Relaxed structures from a DFT study of Ga on Mg's site in MgAl2O4 (Fd-3m)

They can include metastable forms and reference structures, such as a clean host or a free molecule. Learned potentials proposed many of the starting structures, and made any amorphous part.

A periodic cell (Al24GaMg11O48, net moment 1 μB), relaxed in DD-RSH-CAM:
84
Lattice="-8.0847 -4.0424 4.0424 -4.0424 4.0424 8.0847 -4.0424 8.0847 -4.0424" pbc="T T T"
Al -4.045 6.043 -2.022
O -5.956 6.167 -1.903
O -9.959 3.895 -0.151
O -4.161 6.169 -0.11
O -5.957 7.963 -0.108
Al -2.037 2.024 -0.007
Al -8.064 4.036 -0.008
Al -6.064 6.06 0
O -3.932 1.903 0.114
O -6.172 4.151 0.113
O -7.967 5.946 0.113
Mg -7.069 1.01 1.005
Ga -11.112 5.049 1.01
Mg -7.073 9.095 1.006
O -3.937 0.11 1.907
O -10.219 1.903 1.903
O -2.144 1.903 1.904
O -7.962 4.155 1.904
O -6.172 5.945 1.908
Al -2.042 -0.008 2.025
Al -4.047 2.021 2.022
Al -6.059 4.038 2.02
Al -8.065 6.067 2.022
O -8.2 -0.107 2.123
O -5.949 2.134 2.131
O -4.154 3.927 2.13
O -8.188 7.979 2.138
O -12.274 3.895 2.164
O -9.96 6.21 2.162
Mg -5.062 -1.02 3.038
Mg -9.101 3.039 3.021
Mg -5.05 7.071 3.029
O -8.224 -1.881 3.898
O -10 -0.107 3.922
O -4.154 2.133 3.926
O -5.948 3.929 3.925
O -8.19 6.182 3.932
O -9.984 7.978 3.934
Al -8.089 0.019 4.034
Al -6.059 2.027 4.037
Al -4.041 4.037 4.033
Al -8.081 8.087 4.041
Al -12.129 4.037 4.059
Al -10.1 6.066 4.057
O -6.178 0.124 4.155
O -7.969 1.915 4.153
O -10.218 4.155 4.159
O -12.009 5.946 4.155
O -6.173 8.193 4.151
O -7.969 9.989 4.153
Mg -7.073 5.049 5.049
Mg -11.116 9.096 5.048
Mg -11.117 1.01 5.053
O -7.967 0.124 5.944
O -6.175 1.916 5.947
O -3.923 4.156 5.935
O -7.971 8.192 5.949
O -12.009 4.151 5.951
O -10.214 5.946 5.95
Al -6.055 0.021 6.067
Al -8.085 2.027 6.063
Al -10.102 4.039 6.062
Al -12.122 6.059 6.058
Al -6.063 8.085 6.059
O -9.991 2.134 6.173
O -8.197 3.93 6.174
O -14.025 6.167 6.165
O -5.956 6.18 6.166
O -12.229 7.963 6.165
Mg -9.084 -1.02 7.06
Mg -5.044 3.042 7.078
Mg -9.094 7.072 7.073
O -8.196 2.133 7.968
O -9.991 3.927 7.967
O -12.231 6.168 7.961
Al -10.1 2.021 8.075
Al -8.089 4.037 8.081
Al -14.143 6.043 8.077
O -10.215 0.11 8.186
O -12.008 1.903 8.19
O -6.186 4.156 8.198
O -10.218 1.903 9.978
Al -10.096 -0.008 10.081
Al -12.129 2.024 10.085
